Relaxed structures: Lu2In

In Lu2In, every In atom was replaced by Mg or Sn. Each began in the structure of Lu2In, and the atoms and the lattice relaxed within its symmetry.

Lu2In (P63/mmc), relaxed in r2SCAN (our DFT code):
{"group": "P6_3/mmc", "cell": {"a": 5.24, "c": 6.547}, "sites": [["In", "2d", "1/3", "2/3", 0.75], ["Lu", "2a", 0, 0, 0], ["Lu", "2c", "1/3", "2/3", 0.25]]}

Lu2In (P63/mmc), relaxed in SG4 (VASP):
{"group": "P6_3/mmc", "cell": {"a": 5.211, "c": 6.49}, "sites": [["In", "2d", "1/3", "2/3", 0.75], ["Lu", "2a", 0, 0, 0], ["Lu", "2c", "1/3", "2/3", 0.25]]}

Lu2In (P63/mmc), relaxed in r2SCAN+SOC (our DFT code):
{"group": "P6_3/mmc", "cell": {"a": 5.231, "c": 6.543}, "sites": [["In", "2d", "1/3", "2/3", 0.75], ["Lu", "2a", 0, 0, 0], ["Lu", "2c", "1/3", "2/3", 0.25]]}

Lu2In (P63/mmc), relaxed in HSE06 (our DFT code):
{"group": "P6_3/mmc", "cell": {"a": 5.276, "c": 6.65}, "sites": [["In", "2d", "1/3", "2/3", 0.75], ["Lu", "2a", 0, 0, 0], ["Lu", "2c", "1/3", "2/3", 0.25]]}

Lu2Mg (P63/mmc), unstable to distortion according to a learned potential, relaxed in PBEsol (our DFT code):
{"group": "P6_3/mmc", "cell": {"a": 5.212, "c": 6.647}, "sites": [["Lu", "2a", 0, 0, 0], ["Lu", "2c", "1/3", "2/3", 0.25], ["Mg", "2d", "1/3", "2/3", 0.75]]}

Lu2Mg (P63/mmc), unstable to distortion according to a learned potential, relaxed in SG4 (VASP):
{"group": "P6_3/mmc", "cell": {"a": 5.24, "c": 6.683}, "sites": [["Lu", "2a", 0, 0, 0], ["Lu", "2c", "1/3", "2/3", 0.25], ["Mg", "2d", "1/3", "2/3", 0.75]]}

Lu2Mg (P63/mmc), unstable to distortion according to a learned potential, relaxed in r2SCAN+SOC (our DFT code):
{"group": "P6_3/mmc", "cell": {"a": 5.274, "c": 6.716}, "sites": [["Lu", "2a", 0, 0, 0], ["Lu", "2c", "1/3", "2/3", 0.25], ["Mg", "2d", "1/3", "2/3", 0.75]]}

Lu2Mg (P63/mmc), unstable to distortion according to a learned potential, relaxed in HSE06 (our DFT code):
{"group": "P6_3/mmc", "cell": {"a": 5.346, "c": 6.83}, "sites": [["Lu", "2a", 0, 0, 0], ["Lu", "2c", "1/3", "2/3", 0.25], ["Mg", "2d", "1/3", "2/3", 0.75]]}

Lu2Sn (P63/mmc), relaxed in PBEsol (our DFT code):
{"group": "P6_3/mmc", "cell": {"a": 5.184, "c": 6.352}, "sites": [["Lu", "2a", 0, 0, 0], ["Lu", "2c", "1/3", "2/3", 0.25], ["Sn", "2d", "1/3", "2/3", 0.75]]}

Lu2Sn (P63/mmc), relaxed in SG4 (VASP):
{"group": "P6_3/mmc", "cell": {"a": 5.199, "c": 6.382}, "sites": [["Lu", "2a", 0, 0, 0], ["Lu", "2c", "1/3", "2/3", 0.25], ["Sn", "2d", "1/3", "2/3", 0.75]]}

Lu2Sn (P63/mmc), relaxed in r2SCAN+SOC (our DFT code):
{"group": "P6_3/mmc", "cell": {"a": 5.227, "c": 6.409}, "sites": [["Lu", "2a", 0, 0, 0], ["Lu", "2c", "1/3", "2/3", 0.25], ["Sn", "2d", "1/3", "2/3", 0.75]]}

Lu2Sn (P63/mmc), relaxed in HSE06 (our DFT code):
{"group": "P6_3/mmc", "cell": {"a": 5.264, "c": 6.514}, "sites": [["Lu", "2a", 0, 0, 0], ["Lu", "2c", "1/3", "2/3", 0.25], ["Sn", "2d", "1/3", "2/3", 0.75]]}

Lu2Mg (P63/mmc), held on the lattice of Lu2In, relaxed in r2SCAN (our DFT code):
{"group": "P6_3/mmc", "cell": {"a": 5.24, "c": 6.547}, "sites": [["Lu", "2a", 0, 0, 0], ["Lu", "2c", "1/3", "2/3", 0.25], ["Mg", "2d", "1/3", "2/3", 0.75]]}

Lu2Mg (P63/mmc), held on the lattice of Lu2In, relaxed in PBEsol (our DFT code):
{"group": "P6_3/mmc", "cell": {"a": 5.192, "c": 6.463}, "sites": [["Lu", "2a", 0, 0, 0], ["Lu", "2c", "1/3", "2/3", 0.25], ["Mg", "2d", "1/3", "2/3", 0.75]]}

Lu2Mg (P63/mmc), held on the lattice of Lu2In, relaxed in SG4 (VASP):
{"group": "P6_3/mmc", "cell": {"a": 5.211, "c": 6.489}, "sites": [["Lu", "2a", 0, 0, 0], ["Lu", "2c", "1/3", "2/3", 0.25], ["Mg", "2d", "1/3", "2/3", 0.75]]}

Lu2Mg (P63/mmc), held on the lattice of Lu2In, relaxed in r2SCAN+SOC (our DFT code):
{"group": "P6_3/mmc", "cell": {"a": 5.231, "c": 6.543}, "sites": [["Lu", "2a", 0, 0, 0], ["Lu", "2c", "1/3", "2/3", 0.25], ["Mg", "2d", "1/3", "2/3", 0.75]]}

Lu2Mg (P63/mmc), held on the lattice of Lu2In, relaxed in HSE06 (our DFT code):
{"group": "P6_3/mmc", "cell": {"a": 5.276, "c": 6.65}, "sites": [["Lu", "2a", 0, 0, 0], ["Lu", "2c", "1/3", "2/3", 0.25], ["Mg", "2d", "1/3", "2/3", 0.75]]}
